Relaxed structures: SnGe3

Shear strain was applied to SnGe3 between [110] and [001]. The strain is the decrease of the right angle between them, in hundredths of a radian. Indices refer to the conventional cell of the ordered crystal (P-4m2). On the cubic axes of the simpler crystal in which Ge and Sn aren't told apart, [001] is of the type <100> and [110] is of the type <100>. Only the atoms relaxed in the strained cells.

SnGe3 (P-4m2), relaxed in LDA (VASP):
{"group": "P-4m2", "cell": {"a": 4.149, "c": 5.893}, "sites": [["Ge", "1c", 0.5, 0.5, 0.5], ["Ge", "2g", 0, 0.5, 0.2676], ["Sn", "1a", 0, 0, 0]]}

SnGe3 (P-4m2), +1.12% shear strain between [110] and [001], relaxed in r2SCAN (our DFT code):
{"group": "C2", "cell": {"a": 5.899, "b": 5.899, "c": 5.927, "beta": 90.64}, "sites": [["Ge", "2b", 0, 0.4999, 0.5], ["Ge", "4c", 0.2496, 0.2508, 0.2676], ["Sn", "2a", 0, 0.9986, 0]]}

SnGe3 (P-4m2), +1.12% shear strain between [110] and [001], relaxed in PBEsol (our DFT code):
{"group": "C2", "cell": {"a": 5.893, "b": 5.893, "c": 5.919, "beta": 90.64}, "sites": [["Ge", "2b", 0, 0.5, 0.5], ["Ge", "4c", 0.2494, 0.2508, 0.2678], ["Sn", "2a", 0, 0.9983, 0]]}

SnGe3 (P-4m2), +1.12% shear strain between [110] and [001], relaxed in LDA (VASP):
{"group": "C2", "cell": {"a": 5.867, "b": 5.867, "c": 5.894, "beta": 90.64}, "sites": [["Ge", "2b", 0, 0.4999, 0.5], ["Ge", "4c", 0.2494, 0.2509, 0.2676], ["Sn", "2a", 0, 0.9983, 0]]}

SnGe3 (P-4m2), +2.25% shear strain between [110] and [001], relaxed in r2SCAN (our DFT code):
{"group": "C2", "cell": {"a": 5.899, "b": 5.899, "c": 5.927, "beta": 91.29}, "sites": [["Ge", "2b", 0, 0.4998, 0.5], ["Ge", "4c", 0.2491, 0.2516, 0.2676], ["Sn", "2a", 0, 0.9971, 0]]}

SnGe3 (P-4m2), +2.25% shear strain between [110] and [001], relaxed in PBEsol (our DFT code):
{"group": "C2", "cell": {"a": 5.894, "b": 5.893, "c": 5.919, "beta": 91.29}, "sites": [["Ge", "2b", 0, 0.4997, 0.5], ["Ge", "4c", 0.249, 0.2517, 0.2677], ["Sn", "2a", 0, 0.9969, 0]]}

SnGe3 (P-4m2), +2.25% shear strain between [110] and [001], relaxed in LDA (VASP):
{"group": "C2", "cell": {"a": 5.867, "b": 5.867, "c": 5.894, "beta": 91.29}, "sites": [["Ge", "2b", 0, 0.4998, 0.5], ["Ge", "4c", 0.2488, 0.2517, 0.2675], ["Sn", "2a", 0, 0.9967, 0]]}

SnGe3 (P-4m2), +3.38% shear strain between [110] and [001], relaxed in r2SCAN (our DFT code):
{"group": "C2", "cell": {"a": 5.9, "b": 5.899, "c": 5.928, "beta": 91.94}, "sites": [["Ge", "2b", 0, 0.4998, 0.5], ["Ge", "4c", 0.2485, 0.2523, 0.2675], ["Sn", "2a", 0, 0.9955, 0]]}

SnGe3 (P-4m2), +3.38% shear strain between [110] and [001], relaxed in PBEsol (our DFT code):
{"group": "C2", "cell": {"a": 5.894, "b": 5.893, "c": 5.919, "beta": 91.94}, "sites": [["Ge", "2b", 0, 0.4998, 0.5], ["Ge", "4c", 0.2482, 0.2526, 0.2677], ["Sn", "2a", 0, 0.995, 0]]}

SnGe3 (P-4m2), +3.38% shear strain between [110] and [001], relaxed in LDA (VASP):
{"group": "C2", "cell": {"a": 5.868, "b": 5.867, "c": 5.894, "beta": 91.94}, "sites": [["Ge", "2b", 0, 0.4998, 0.5], ["Ge", "4c", 0.2482, 0.2526, 0.2675], ["Sn", "2a", 0, 0.995, 0]]}
